Relaxed structures: Ir2P3N

In Ir2P3N, every P atom was replaced by As or Sb. Each began in the structure of Ir2P3N, and the atoms and the lattice relaxed within its symmetry.

Ir2P3N (P21), relaxed in SG4 (VASP) (doubtful: the result may have an error that comes from the set-up or the analysis):
{"group": "P2_1", "cell": {"a": 5.485, "b": 5.594, "c": 5.664, "beta": 110.33}, "sites": [["Ir", "2a", 0.229, 0.4999, 0.4536], ["Ir", "2a", 0.2396, 0.9991, 0.9621], ["N", "2a", 0.3269, 0.4019, 0.8938], ["P", "2a", 0.1713, 0.8783, 0.5596], ["P", "2a", 0.1839, 0.5998, 0.0441], ["P", "2a", 0.3424, 0.1209, 0.3743]]}

Ir2As3N (P21), relaxed in PBEsol (Quantum ESPRESSO) (doubtful: the result may have an error that comes from the set-up or the analysis):
{"group": "P2_1", "cell": {"a": 5.759, "b": 5.871, "c": 5.956, "beta": 111.9}, "sites": [["As", "2a", 0.1671, 0.8722, 0.5604], ["As", "2a", 0.1835, 0.6056, 0.0485], ["As", "2a", 0.3456, 0.1287, 0.3674], ["Ir", "2a", 0.2291, 0.4978, 0.4556], ["Ir", "2a", 0.2479, 0.0029, 0.9599], ["N", "2a", 0.3395, 0.3928, 0.8866]]}

Ir2As3N (P21), relaxed in SG4 (VASP) (doubtful: the result may have an error that comes from the set-up or the analysis):
{"group": "P2_1", "cell": {"a": 5.74, "b": 5.862, "c": 5.933, "beta": 112.0}, "sites": [["As", "2a", 0.1671, 0.8717, 0.5594], ["As", "2a", 0.1841, 0.6054, 0.0474], ["As", "2a", 0.3452, 0.1291, 0.3673], ["Ir", "2a", 0.2292, 0.4974, 0.4559], ["Ir", "2a", 0.2478, 0.003, 0.9593], ["N", "2a", 0.3386, 0.3934, 0.8851]]}

Ir2Sb3N (P21), relaxed in PBEsol (Quantum ESPRESSO) (doubtful: the result may have an error that comes from the set-up or the analysis):
{"group": "P2_1", "cell": {"a": 5.925, "b": 5.509, "c": 7.923, "beta": 107.84}, "sites": [["Ir", "2a", 0.2767, 0.6175, 0.4361], ["Ir", "2a", 0.2965, 0.0165, 0.9894], ["N", "2a", 0.3942, 0.3622, 0.9998], ["Sb", "2a", 0.108, 0.8369, 0.6625], ["Sb", "2a", 0.172, 0.6007, 0.0847], ["Sb", "2a", 0.3142, 0.0663, 0.3304]]}

Ir2Sb3N (P21), relaxed in SG4 (VASP) (doubtful: the result may have an error that comes from the set-up or the analysis):
{"group": "P2_1", "cell": {"a": 5.913, "b": 5.484, "c": 7.903, "beta": 107.74}, "sites": [["Ir", "2a", 0.2795, 0.6141, 0.4364], ["Ir", "2a", 0.2949, 0.017, 0.9885], ["N", "2a", 0.3934, 0.3637, 0.9984], ["Sb", "2a", 0.11, 0.8373, 0.6619], ["Sb", "2a", 0.1718, 0.6006, 0.0847], ["Sb", "2a", 0.3114, 0.0672, 0.3294]]}

Ir2As3N (P21), held on the lattice of Ir2P3N, relaxed in r2SCAN (VASP) (doubtful: the result may have an error that comes from the set-up or the analysis):
{"group": "P2_1", "cell": {"a": 5.54, "b": 5.628, "c": 5.695, "beta": 109.87}, "sites": [["As", "2a", 0.1676, 0.8745, 0.5538], ["As", "2a", 0.1836, 0.6054, 0.0437], ["As", "2a", 0.3495, 0.1287, 0.3631], ["Ir", "2a", 0.2301, 0.4961, 0.4557], ["Ir", "2a", 0.2486, 0.0066, 0.9546], ["N", "2a", 0.3326, 0.3888, 0.8787]]}

Ir2As3N (P21), held on the lattice of Ir2P3N, relaxed in PBEsol (Quantum ESPRESSO) (doubtful: the result may have an error that comes from the set-up or the analysis):
{"group": "P2_1", "cell": {"a": 5.498, "b": 5.598, "c": 5.675, "beta": 110.2}, "sites": [["As", "2a", 0.168, 0.8748, 0.5485], ["As", "2a", 0.1824, 0.6067, 0.0411], ["As", "2a", 0.35, 0.1306, 0.3572], ["Ir", "2a", 0.2296, 0.4945, 0.4546], ["Ir", "2a", 0.2523, 0.0088, 0.9499], ["N", "2a", 0.333, 0.3846, 0.8729]]}

Ir2As3N (P21), held on the lattice of Ir2P3N, relaxed in SG4 (VASP) (doubtful: the result may have an error that comes from the set-up or the analysis):
{"group": "P2_1", "cell": {"a": 5.485, "b": 5.594, "c": 5.664, "beta": 110.33}, "sites": [["As", "2a", 0.1679, 0.8746, 0.547], ["As", "2a", 0.183, 0.6064, 0.0399], ["As", "2a", 0.3496, 0.1311, 0.3564], ["Ir", "2a", 0.2296, 0.4943, 0.4542], ["Ir", "2a", 0.2525, 0.0087, 0.949], ["N", "2a", 0.3322, 0.385, 0.8719]]}
